Crystal record: Sr2Li2SSeF2 (P4mm)

This crystal was derived from Sr2Cu2SSeF2 (P4mm) by replacing Cu by Li.

Method
Our DFT code relaxed the cell in r2SCAN, with our DFT code's soft PAW datasets, plane waves to 500 eV, Gaussian smearing of 0.02 eV. That geometry also served for the hybrid HSE06 (VASP) and the hybrid PBEsol0+SOC (our DFT code). A copy was also relaxed with PBEsol (our DFT code).

Computing times, on virtual CPUs of a shared AMD EPYC server
Method | k-points | One run
r2SCAN (our DFT code) | 7×7×3 | 36 s on 1 CPU
PBEsol (our DFT code) | 7×7×3 | 24 s on 1 CPU
TPSS (VASP) | 7×7×3 | not given
PBEsol0+SOC (our DFT code) | 4×4×2 | 4 min on 2 CPUs
HSE06 (VASP) | 4×4×2 | not given
One run is the wall time to compute the 8-atom cell from scratch, at fixed geometry with those k-points, plus any analysis of its bands, orbitals and charges, which differs between methods.

The formation energy's elemental references include the S8 molecule. PBEsol0 is a global hybrid on PBEsol.

Structure
The crystal is tetragonal, P4mm (No. 99), with a = 4.043 Å, c = 8.942 Å. Its sites are F 2c (0, 1/2, 0.168); S 1b (1/2, 1/2, 0.837); Li 2c (0, 1/2, 0.679); Se 1a (0, 0, 0.506); Sr 1a (0, 0, 0.009), 1b (1/2, 1/2, 0.326). Sr has 4 F at 2.47 Å.

Stability
At 0 K, r2SCAN finds no imaginary vibration at the zone centre.

Properties
Property | Method and value
Band gap (eV) | r2SCAN gives 3.89, HSE06 gives 4.32, PBEsol gives 3.25, PBEsol0+SOC gives 4.79
Formation energy (eV/atom) | r2SCAN gives −2.760, PBEsol gives −2.519
Volume per atom (Å³) | r2SCAN gives 18.27, PBEsol gives 17.79
Mean static permittivity | r2SCAN gives 10.0, PBEsol gives 10.7
Bulk modulus (GPa) | PBEsol gives 52
Harmonic-mean electron mass (m_e) | r2SCAN gives 0.518, PBEsol gives 0.500
Mean electronic permittivity | r2SCAN gives 3.65, PBEsol gives 4.03
Shear modulus (GPa) | PBEsol gives 33
Debye temperature from elasticity (K) | PBEsol gives 363
Highest TO phonon at Γ (cm⁻¹) | r2SCAN gives 449, PBEsol gives 445

In r2SCAN the gap is direct; the valence edge is mainly Se p and S p; the conduction edge is mainly Sr d and Sr s.